Relaxed structures: WN

Biaxial strain was applied to WN in the (0001) plane. Positive strain is tensile. The atoms and the rest of the lattice relaxed, so that the only stress is the imposed one.

WN (P63/mmc), -1.5% biaxial strain in the (0001) plane, relaxed in PBEsol:
{"group": "P6_3/mmc", "cell": {"a": 2.789, "c": 11.595}, "sites": [["N", "4f", "1/3", "2/3", 0.1298], ["W", "2a", 0, 0, 0], ["W", "2b", 0, 0, 0.25]]}

WN (P63/mmc), -3% biaxial strain in the (0001) plane, relaxed in PBEsol:
{"group": "P6_3/mmc", "cell": {"a": 2.747, "c": 11.698}, "sites": [["N", "4f", "1/3", "2/3", 0.1295], ["W", "2a", 0, 0, 0], ["W", "2b", 0, 0, 0.25]]}

WN (P63/mmc), -4.5% biaxial strain in the (0001) plane, relaxed in PBEsol:
{"group": "P6_3/mmc", "cell": {"a": 2.704, "c": 11.809}, "sites": [["N", "4f", "1/3", "2/3", 0.129], ["W", "2a", 0, 0, 0], ["W", "2b", 0, 0, 0.25]]}

WN (P63/mmc), -4.5% biaxial strain in the (0001) plane, other dimensions held, relaxed in PBEsol:
{"group": "P6_3/mmc", "cell": {"a": 2.704, "c": 11.494}, "sites": [["N", "4f", "1/3", "2/3", 0.1289], ["W", "2a", 0, 0, 0], ["W", "2b", 0, 0, 0.25]]}
